Relaxed structures: MgHgSeTe

Films of MgHgSeTe with (11-20) faces were cut to different thicknesses. Each has the bulk's composition, and bare surfaces. Indices refer to the conventional cell of the ordered crystal (R3m). The in-plane lattice was held at the bulk's, and all atoms relaxed.

MgHgSeTe (R3m), relaxed in PBEsol (VASP):
{"group": "R3m", "cell": {"a": 4.437, "c": 43.39}, "sites": [["Hg", "3a", 0, 0, 0.0046], ["Hg", "3a", 0, 0, 0.7511], ["Mg", "3a", 0, 0, 0.2488], ["Mg", "3a", 0, 0, 0.4944], ["Se", "3a", 0, 0, 0.0656], ["Se", "3a", 0, 0, 0.8131], ["Te", "3a", 0, 0, 0.3133], ["Te", "3a", 0, 0, 0.5591]]}

The (11-20) surface of MgHgSeTe (R3m), 4.4 Å film, relaxed in PBEsol (VASP):
16
Lattice="14.6884 0 0 -1.3403 7.5674 0 0 0 15.2187" pbc="T T F"
Te 0.731 1.863 6.081
Te 3.475 7.21 6.185
Se 11.429 3.624 6.364
Se 7.461 5.247 6.485
Mg 3.201 1.552 7.308
Hg 13.855 3.814 7.325
Hg 9.909 5.506 7.349
Mg 5.999 7.129 7.308
Hg 14.525 0.03 7.894
Hg 10.579 1.722 7.869
Mg 6.669 3.346 7.911
Mg 2.53 5.336 7.91
Se 8.131 1.463 8.733
Se 10.759 7.408 8.855
Te 4.145 3.426 9.034
Te 0.061 5.647 9.137

The (11-20) surface of MgHgSeTe (R3m), 6.7 Å film, relaxed in PBEsol (VASP):
24
Lattice="14.6884 0 0 -1.3403 7.5674 0 0 0 17.4373" pbc="T T F"
Te 0.575 1.359 6.14
Te 3.444 7.059 6.252
Se 11.219 3.36 6.394
Se 7.351 5.262 6.535
Mg 3.227 1.641 6.842
Hg 13.761 3.533 6.908
Mg 6.061 7.381 7.006
Hg 9.882 5.481 7.09
Hg 0.163 0.379 8.719
Se 8.084 1.582 8.719
Hg 10.79 2.137 8.719
Te 4.13 3.426 8.719
Mg 6.917 3.957 8.719
Te 0.07 5.382 8.719
Mg 2.849 5.907 8.719
Se 10.785 7.347 8.719
Hg 9.882 5.481 10.348
Mg 6.061 7.381 10.431
Hg 13.761 3.533 10.529
Mg 3.227 1.641 10.596
Se 7.351 5.262 10.902
Se 11.219 3.36 11.043
Te 3.444 7.059 11.186
Te 0.575 1.359 11.297

The (11-20) surface of MgHgSeTe (R3m), 8.9 Å film, relaxed in PBEsol (VASP):
32
Lattice="14.6884 0 0 -1.3403 7.5674 0 0 0 19.656" pbc="T T F"
Te 0.6 1.511 5.976
Te 3.445 7.09 6.166
Se 11.237 3.452 6.381
Se 7.368 5.247 6.574
Mg 3.177 1.56 7.01
Hg 13.766 3.548 7.052
Mg 5.976 7.257 7.23
Hg 9.851 5.463 7.319
Hg 14.658 0.147 8.281
Hg 10.736 1.898 8.401
Mg 2.754 5.784 8.478
Mg 6.922 3.856 8.649
Se 8.08 1.505 8.85
Te 4.134 3.385 8.823
Te 0.014 5.353 8.897
Se 10.741 7.267 8.944
Se 11.411 3.484 10.712
Te 0.684 1.57 10.759
Se 7.409 5.289 10.806
Te 3.464 7.169 10.833
Mg 7.592 0.073 11.007
Mg 3.424 2 11.178
Hg 10.066 5.682 11.255
Hg 13.988 3.931 11.375
Hg 10.522 1.679 12.337
Mg 6.646 3.473 12.426
Mg 2.507 5.343 12.646
Hg 13.096 7.332 12.604
Se 8.038 1.463 13.082
Se 10.567 7.236 13.275
Te 4.115 3.306 13.49
Te -0.07 5.295 13.68

The (11-20) surface of MgHgSeTe (R3m), 11.1 Å film, relaxed in PBEsol (VASP):
40
Lattice="14.6884 0 0 -1.3403 7.5674 0 0 0 21.8747" pbc="T T F"
Te 0.553 1.341 5.999
Te 3.447 7.034 6.194
Se 11.15 3.343 6.421
Se 7.322 5.23 6.654
Mg 3.166 1.535 6.887
Hg 13.702 3.43 6.886
Mg 5.978 7.291 7.219
Hg 9.836 5.429 7.253
Hg 0.033 0.2 8.477
Te 0.022 5.299 8.644
Mg 2.784 5.781 8.56
Hg 10.721 2.039 8.665
Te 4.131 3.364 8.669
Se 8.055 1.534 8.844
Mg 6.902 3.885 8.779
Se 10.728 7.291 8.825
Mg 7.61 0.097 10.937
Te 0.665 1.467 10.937
Mg 3.423 1.956 10.937
Se 11.304 3.397 10.937
Hg 13.938 3.893 10.937
Se 7.389 5.289 10.937
Hg 10.07 5.765 10.937
Te 3.484 7.111 10.937
Se 8.055 1.534 13.03
Mg 6.902 3.885 13.096
Se 10.728 7.291 13.05
Hg 10.721 2.039 13.21
Te 4.131 3.364 13.205
Te 0.022 5.299 13.23
Mg 2.784 5.781 13.315
Hg 0.033 0.2 13.397
Hg 9.836 5.429 14.622
Mg 5.978 7.291 14.656
Mg 3.166 1.535 14.988
Hg 13.702 3.43 14.989
Se 7.322 5.23 15.22
Se 11.15 3.343 15.454
Te 3.447 7.034 15.681
Te 0.553 1.341 15.875
